Crystal record: LuCo2B (P6222)

The starting structure is that of PrPt2B (P6222), with Pt replaced by Co, and Pr replaced by Lu.

Method
VASP relaxed the atoms and the lattice in PBE, with PBE PAW potentials (B, Co, Lu_3), a 520 eV cutoff, Gaussian smearing of 0.1 eV and 6×6×4 k-points along the computed cell's own vectors. The spins are collinear and spin–orbit coupling is left out, so no moment has an orbital part. An atom's moment is the part within a sphere round it, so the atoms' moments needn't add up to the cell's.

Computing times, on virtual CPUs of a shared Intel Xeon server
Method | k-points | Work | Runs | Total CPU time
PBE (VASP) | 6×6×4 | 1 cell of 12 atoms, relaxed | 6 | 2.5 h
A total includes any relaxation, mostly from another method's geometry, and further runs for band edges, spin states, other properties or references, whose cells and meshes can differ.

The PBE formation energy is against the pure elements, each relaxed by the same method, and has no fitted corrections. In a test on known compounds, such values lay typically 0.05 eV per atom from measured enthalpies, and over 0.18 in one case of ten. It doesn't show whether the crystal is stable against other compounds.

Structure
The crystal is hexagonal (P6222). Its 12-atom cell in fractional coordinates:
a, b, c = 5.064, 5.064, 6.874 Å; α, β, γ = 90°, 90°, 120°
B 0 0.5 0.6667
B 0.5 0.5 0.3333
B 0.5 0 0
Co 0.2725 0.1362 0.1667
Co 0.8638 0.1362 0.8333
Co 0.7275 0.8638 0.1667
Co 0.1362 0.8638 0.8333
Co 0.8638 0.7275 0.5
Co 0.1362 0.2725 0.5
Lu 0 0.5 0.1667
Lu 0.5 0.5 0.8333
Lu 0.5 0 0.5

Spin moments in μB, in the same order of atoms:
PBE: 0.00 0.00 0.00 0.00 0.00 0.00 0.00 0.00 0.00 0.00 0.00 0.00

Results
Net spin moment of the 12-atom cell: PBE gives 0.00 μB
Formation energy: PBE gives −0.383 eV/atom
Volume: PBE gives 12.72 Å³ per atom

In PBE the state given has no atom with a moment of 0.1 μB or more, and no gap or one of under 0.1 eV. Its spins started with sizes of 2.5 μB on Co. The crystal was first relaxed from a start with parallel spins, and two other patterns of signs were then tried at that geometry. Both ended with much the same moments as the first. An order that wasn't tried may lie lower. The relaxation kept the symmetry of the atoms and their starting spins. Any distortions of under 0.02 Å were then averaged out.